Relaxed structures: TiPtSi2

The outermost plane of Pt on both faces of a (010) film of TiPtSi2 was replaced by Ni, Pd or Ir. The film has 16 atoms in its cell. They relaxed, at the in-plane lattice that an earlier step gave it.

A (010) film of TiPtSi2, about 13 Å thick (on the ordered crystal's own axes), relaxed in PBE (VASP):
16
Lattice="5.9816 0 0 0 3.0708 0 0 0 25.3373" pbc="T T F"
Pt 3.153 0 6.768
Si 4.965 1.535 7.258
Si 0.962 0 7.749
Ti 2.9 1.535 8.98
Ti 5.965 1.535 9.685
Si 4.005 0 10.767
Si 1.942 1.535 11.435
Pt 0.034 0 12.192
Pt 3.025 0 13.146
Si 4.932 1.535 13.902
Si 1.014 0 14.57
Ti 2.975 1.535 15.652
Ti 5.891 1.535 16.357
Si 3.953 0 17.588
Si 1.974 1.535 18.08
Pt 0.162 0 18.569

A (010) film of TiPtSi2, about 13 Å thick (on the ordered crystal's own axes), with Ni for the outermost Pt, relaxed in PBE (VASP):
16
Lattice="5.9816 0 0 0 3.0708 0 0 0 24.8427" pbc="T T F"
Ni 3.167 0 6.691
Si 4.924 1.535 7.032
Si 0.989 0 7.506
Ti 2.899 1.535 8.704
Ti 5.966 1.535 9.454
Si 4.001 0 10.519
Si 1.945 1.535 11.185
Pt 0.036 0 11.946
Pt 3.027 0 12.897
Si 4.936 1.535 13.657
Si 1.011 0 14.324
Ti 2.975 1.535 15.389
Ti 5.89 1.535 16.139
Si 3.979 0 17.337
Si 1.933 1.535 17.81
Ni 0.176 0 18.152

A (010) film of TiPtSi2, about 13 Å thick (on the ordered crystal's own axes), with Pd for the outermost Pt, relaxed in PBE (VASP):
16
Lattice="5.9816 0 0 0 3.0708 0 0 0 24.8427" pbc="T T F"
Pd 3.17 0 6.448
Si 4.985 1.535 7.033
Si 0.979 0 7.506
Ti 2.892 1.535 8.721
Ti 5.95 1.535 9.451
Si 3.991 0 10.519
Si 1.935 1.535 11.185
Pt 0.024 0 11.945
Pt 3.015 0 12.897
Si 4.926 1.535 13.657
Si 1.001 0 14.324
Ti 2.959 1.535 15.392
Ti 5.882 1.535 16.122
Si 3.97 0 17.336
Si 1.994 1.535 17.81
Pd 0.179 0 18.395

A (010) film of TiPtSi2, about 13 Å thick (on the ordered crystal's own axes), with Ir for the outermost Pt, relaxed in PBE (VASP):
16
Lattice="5.9816 0 0 0 3.0708 0 0 0 24.8427" pbc="T T F"
Ir 3.118 0 6.586
Si 4.926 1.535 7.028
Si 0.939 0 7.512
Ti 2.907 1.535 8.711
Ti 0.008 1.535 9.462
Si 4.023 0 10.511
Si 1.965 1.535 11.185
Pt 0.059 0 11.947
Pt 3.05 0 12.896
Si 4.956 1.535 13.658
Si 1.032 0 14.331
Ti 2.999 1.535 15.381
Ti 5.898 1.535 16.131
Si 3.929 0 17.331
Si 1.935 1.535 17.814
Ir 0.127 0 18.257
